Computed properties of NiSePS2 (C2)

The starting structure is that of NiPS3 (C2/m), with 1/3 of the S replaced by Se in one ordered arrangement.

PBE+D3(BJ): plane-wave DFT (VASP), gave the structure

Computing times, on virtual CPUs of a shared server
Method | k-points | One run
PBE+D3(BJ) (VASP) | 6×6×5 | 3.4 min on 6 CPUs
One run is the wall time to compute the 10-atom cell from scratch, at fixed geometry with those k-points, plus any analysis of its bands, orbitals and charges, which differs between methods.

The density of states is a broadened average over interpolated bands, and can be 20% or more from the value at the Fermi level itself. The formation energy's elemental references include orthorhombic P and the S8 molecule. The spins were started parallel, and another order may lie lower.

Property | PBE+D3(BJ)
Formation energy (eV/atom) | −0.263
Spin moment per atom (μB) | 0.35
Volume per atom (Å³) | 18.60
Density of states at E_F (states/eV per atom) | 0.46

It has no band gap in PBE+D3(BJ), and the states at the Fermi level are mainly Ni d.

The crystal is monoclinic (C2). Its primitive cell in JSON:
{"lattice_angstrom": [[2.9252, -5.107, 0.0098], [2.9252, 5.107, 0.0098], [-1.9146, 0.0, 6.2183]], "species": ["P", "P", "S", "S", "S", "S", "Ni", "Ni", "Se", "Se"], "fractional": [[0.046, 0.0575, 0.175], [0.9425, 0.954, 0.825], [0.0756, 0.4247, 0.2397], [0.5753, 0.9244, 0.7603], [0.2707, 0.2724, 0.7612], [0.7276, 0.7293, 0.2388], [0.3379, 0.6621, 0.0], [0.6676, 0.3324, 0.0], [0.437, 0.0803, 0.2587], [0.9197, 0.563, 0.7413]]}